Relaxed structures: SrLaFe2O6

In SrLaFe2O6, the spins of the Fe atoms were started parallel, alternating in sign from one plane of Fe to the next, or absent. The atoms, the lattice and the sizes of the moments relaxed in each state.

SrLaFe2O6 (P4/mmm), spins ferromagnetic, unstable to distortion according to a learned potential, relaxed in PBEsol (VASP):
{"group": "P4/mmm", "cell": {"a": 3.802, "c": 7.62}, "sites": [["Fe", "2h", 0.5, 0.5, 0.2463], ["La", "1b", 0, 0, 0.5], ["O", "1c", 0.5, 0.5, 0], ["O", "1d", 0.5, 0.5, 0.5], ["O", "4i", 0, 0.5, 0.2594], ["Sr", "1a", 0, 0, 0]]}

SrLaFe2O6 (P4/mmm), spins ferromagnetic, unstable to distortion according to a learned potential, relaxed in PBE (SIESTA):
{"group": "P4/mmm", "cell": {"a": 3.87, "c": 7.744}, "sites": [["Fe", "2h", 0.5, 0.5, 0.2465], ["La", "1b", 0, 0, 0.5], ["O", "1c", 0.5, 0.5, 0], ["O", "1d", 0.5, 0.5, 0.5], ["O", "4i", 0, 0.5, 0.2594], ["Sr", "1a", 0, 0, 0]]}

SrLaFe2O6 (P4/mmm), spins alternating (001) planes, relaxed in PBEsol (VASP):
{"group": "P4/mmm", "cell": {"a": 3.803, "c": 7.647}, "sites": [["Fe", "2h", 0.5, 0.5, 0.2472], ["La", "1b", 0, 0, 0.5], ["O", "1c", 0.5, 0.5, 0], ["O", "1d", 0.5, 0.5, 0.5], ["O", "4i", 0, 0.5, 0.26], ["Sr", "1a", 0, 0, 0]]}

SrLaFe2O6 (P4/mmm), spins alternating (001) planes, relaxed in PBE (SIESTA):
{"group": "P4/mmm", "cell": {"a": 3.881, "c": 7.822}, "sites": [["Fe", "2h", 0.5, 0.5, 0.247], ["La", "1b", 0, 0, 0.5], ["O", "1c", 0.5, 0.5, 0], ["O", "1d", 0.5, 0.5, 0.5], ["O", "4i", 0, 0.5, 0.2605], ["Sr", "1a", 0, 0, 0]]}

SrLaFe2O6 (P4/mmm), no spin, relaxed in PBEsol (VASP) (doubtful):
{"group": "P4/mmm", "cell": {"a": 3.771, "c": 7.496}, "sites": [["Fe", "2h", 0.5, 0.5, 0.2431], ["La", "1b", 0, 0, 0.5], ["O", "1c", 0.5, 0.5, 0], ["O", "1d", 0.5, 0.5, 0.5], ["O", "4i", 0, 0.5, 0.263], ["Sr", "1a", 0, 0, 0]]}

SrLaFe2O6 (P4/mmm), no spin, relaxed in PBE (SIESTA):
{"group": "P4/mmm", "cell": {"a": 3.83, "c": 7.619}, "sites": [["Fe", "2h", 0.5, 0.5, 0.2428], ["La", "1b", 0, 0, 0.5], ["O", "1c", 0.5, 0.5, 0], ["O", "1d", 0.5, 0.5, 0.5], ["O", "4i", 0, 0.5, 0.2622], ["Sr", "1a", 0, 0, 0]]}
